Trigonal AgYO2 from first principles

AgYO2 was derived from LiBiO2 (R-3m; itself made from NiO by substitution) by replacing Li by K, then replacing Bi by Y, then replacing K by Ag.

How was it computed?
We optimised the atoms and lattice with plane-wave PBE in VASP, keeping the symmetry. We then ran the hybrid HSE06@PBE (GPAW) and mBJ (VASP) on the result. For comparison we relaxed it with the machine-learned potential MACE-MPA-0.

Computing times, on virtual CPUs of a shared server
Method | k-points | One run
PBE (VASP) | 10×10×10 | not given
mBJ (VASP) | 10×10×10 | not given
HSE06@PBE (GPAW) | 6×6×6 | 10 min on 8 CPUs
MACE-MPA-0 | n/a | under 1 s on 1 CPU
One run is the wall time to compute the 4-atom cell from scratch, at fixed geometry with those k-points, plus any analysis of its bands, orbitals and charges, which differs between methods.

A machine-learned potential finds that this structure, once disturbed, distorts and gains at least 169 meV per atom. In PBE, the valence edge lies off the points of symmetry and was only roughly located, which at times puts the hole mass 10% or more off.

Where are the atoms?
Trigonal, R-3m (No. 166, hexagonal axes), with a = 3.483 Å, c = 16.703 Å
Ag 3a (0, 0, 0)
O 6c (0, 0, 0.2325)
Y 3b (0, 0, 1/2)

Y has 6 O at 2.29 Å; Ag has 6 O at 2.62 Å.

What is known of its stability?
At 0 K, PBE finds it unstable against strain.

What does the calculation predict?
Band gap (eV): PBE gives 1.11, HSE06@PBE gives 2.61, mBJ gives 2.75
Formation energy (eV/atom): PBE gives −2.149, MACE-MPA-0 gives −2.239
Volume per atom (Å³): PBE gives 14.62, MACE-MPA-0 gives 14.85
Harmonic-mean electron mass (m_e): PBE gives 0.310, mBJ gives 0.452
Harmonic-mean hole mass (m_e): PBE gives 1.22, mBJ gives 1.40
Mean electronic permittivity: PBE gives 5.44
Highest TO phonon at Γ (cm⁻¹): PBE gives 448, MACE-MPA-0 gives 440

In PBE the gap is indirect; the valence edge is mainly O p and Ag d; the conduction edge is mainly Ag s and O p.